Computed properties of AlInGa2O6 (P31)

AlInGa2O6 was derived from InGaS3 (P61) by replacing S by O, then replacing 50% of the In by Al in an ordered pattern.

Method
We optimised the atoms and lattice with plane-wave r2SCAN in VASP, keeping the symmetry. We then ran the hybrid HSE06 (VASP) on the result. For comparison we relaxed it with PBEsol (VASP).

Computing times, on virtual CPUs of a shared Intel Xeon server
Method | k-points | One run
r2SCAN (VASP) | 4×4×1 | not given
PBEsol (VASP) | 4×4×1 | not given
r2SCAN+D3(BJ) (GPAW) | 4×4×1 | 27 min on 12 CPUs
TASK (VASP) | 4×4×1 | not given
HSE06 (VASP) | 2×2×1 | not given
HSEsol (VASP) | 2×2×1 | not given
One run is the wall time to compute the 30-atom cell from scratch, at fixed geometry with those k-points, plus any analysis of its bands, orbitals and charges, which differs between methods.

Optical values are for the mean permittivity over polarisations, from direct transitions, broadened by 0.1 eV or more, and lack excitons, local fields and phonons. They have a k-mesh of their own (6×6×2), which can leave them a few per cent off. For HSE06 they come from the transitions of r2SCAN, all moved by the difference between the direct gaps, which can jump by a few tenths of an eV where that gap changes its k-point or its bands. The onset of absorption is not the band gap. In tests on known crystals, it was typically 23% too low in PBEsol and 8% too low in r2SCAN, but 9% too high with the hybrid HSE06. In tests on transparent crystals, the index at 589 nm was typically 11% too high in PBEsol and 6% too high in r2SCAN, and 3 or 4% off with the hybrid HSE06.

Structure
data_AlInGa2O6
_symmetry_space_group_name_H-M 'P31'
_symmetry_Int_Tables_number 144
_cell_length_a 5.794
_cell_length_b 5.794
_cell_length_c 14.75
_cell_angle_alpha 90
_cell_angle_beta 90
_cell_angle_gamma 120
loop_
_atom_site_label
_atom_site_fract_x
_atom_site_fract_y
_atom_site_fract_z
O1 0.4178 0.3348 0.3472
O2 0.0526 0.3665 0.5088
O3 0.0387 0.765 0.357
O4 0.3461 0.0878 0.5402
O5 0.0242 0.3401 0.1323
O6 0.0537 0.6823 0.6441
Ga1 0.3463 0.0097 0.3017
Ga2 0.0036 0.6442 0.1405
Al1 0.3197 0.0161 0.6671
In1 0.0242 0.7189 0.4991

Stability
At 0 K, the machine-learned potential MACE-MPA-0 finds no imaginary vibration at the zone centre. Its r2SCAN energy of mixing from InGaO3 and AlGaO3 in the P61 structure is +24 meV/atom.

Properties
Property | r2SCAN | HSE06 | PBEsol
Band gap (eV) | 2.96 | 4.08 | 2.39
Formation energy (eV/atom) | −2.201 | n/a | −2.040
Volume per atom (Å³) | 14.30 | n/a | 14.32
Onset of strong absorption (10 per μm), in eV | 4.29 | 5.22 | 3.73
Reflectance at 589 nm (%) | 7.9 | 6.7 | 9.9

In r2SCAN the valence edge is mainly O p; the conduction edge is mainly O s, In s and Ga s.